Relaxed structures: Cs2Ge2Cl3Br3

In Cs2Ge2Cl3Br3, every Cs atom was replaced by K, Rb or Tl. Each began in the structure of Cs2Ge2Cl3Br3, and the atoms and the lattice relaxed within its symmetry.

Rb2Ge2Cl3Br3 (P-4m2), held on the lattice of Cs2Ge2Cl3Br3, relaxed in PBEsol (VASP):
{"group": "P-4m2", "cell": {"a": 5.347, "c": 10.698}, "sites": [["Br", "1c", 0.5, 0.5, 0.5], ["Br", "2g", 0, 0.5, 0.2431], ["Cl", "1b", 0.5, 0.5, 0], ["Cl", "2g", 0, 0.5, 0.7599], ["Ge", "2f", 0.5, 0.5, 0.2415], ["Rb", "1a", 0, 0, 0], ["Rb", "1d", 0, 0, 0.5]]}
